Tetragonal LaTi2B2 from first principles

LaTi2B2 was built from LaMn2B2 (I4/mmm) by replacing Mn by Ti.

How was it computed?
We optimised the atoms and lattice with plane-wave r2SCAN in VASP, keeping the symmetry. We then ran the hybrid HSE06 (VASP) and RPA@r2SCAN (VASP) on the result. For comparison we relaxed it with PBEsol (VASP).

Computing times, on virtual CPUs of a shared Intel Xeon server
Method | k-points | One run
r2SCAN (VASP) | 10×10×10 | not given
r2SCAN (GPAW) | 10×10×10 | 7.4 min on 8 CPUs
PBEsol (VASP) | 10×10×10 | not given
revTPSS (VASP) | 10×10×10 | not given
TM (VASP) | 10×10×10 | not given
HSE06 (VASP) | 8×8×8 | not given
RPA@r2SCAN (VASP) | n/a | not given
PBEsol+DMFT (w2dynamics) | 12×12×12 | not given
One run is the wall time to compute the 5-atom cell from scratch, at fixed geometry with those k-points, plus any analysis of its bands, orbitals and charges, which differs between methods. HSE06 (VASP) takes its exact exchange from every second k-point along each axis. The RPA's time for a cell covers about twenty starts of its program, on the primitive cell and several k-meshes, which count as one run. DMFT's k-points and times are for primitive cells, which can have fewer atoms, and one run covers its bands and all the iterations of its loop.

The RPA's numerical error is about 5 meV per atom in a crystal with a clear gap and 15 in one without, or at times three times that, so it doesn't resolve smaller differences. HSE06 tends to make a metal's bands too wide and its moments too large, so a GGA is often nearer to measurement. The density of states is a broadened average over interpolated bands, and can be 20% or more from the value at the Fermi level itself.

Where are the atoms?
The crystal is tetragonal (I4/mmm). Its primitive cell in POSCAR format:
LaTi2B2
1.0
3.9355 0 0
0 3.9355 0
-1.9677 1.9677 5.5609
B Ti La
2 2 1
Direct
0.3548 0.6452 0.7096
0.6452 0.3548 0.2904
0.25 0.25 0.5
0.75 0.75 0.5
0 0 0

What does the calculation predict?
Property | Method and value
Formation energy (eV/atom) | r2SCAN gives −0.196, PBEsol gives −0.121, RPA@r2SCAN gives −0.139
Volume per atom (Å³) | r2SCAN gives 17.23, PBEsol gives 16.13
Density of states at E_F (states/eV per atom) | r2SCAN gives 0.61, HSE06 gives 0.31, PBEsol gives 0.80

It has no band gap in r2SCAN, and the states at the Fermi level are mainly Ti d. It has none in HSE06 either. Dynamical mean-field theory (PBEsol+DMFT in w2dynamics; U = 3.7 eV and J = 0.57 eV on Ti d; no 4f states) describes the paramagnet at 600 K. Such results depend on U and J. The paramagnet is a Fermi liquid. It has a mass enhancement of 1.2 and no large unscreened d moment.

What is known of its stability?
At 0 K, the machine-learned potential MACE-MPA-0 finds no imaginary vibration in a supercell of 40 atoms.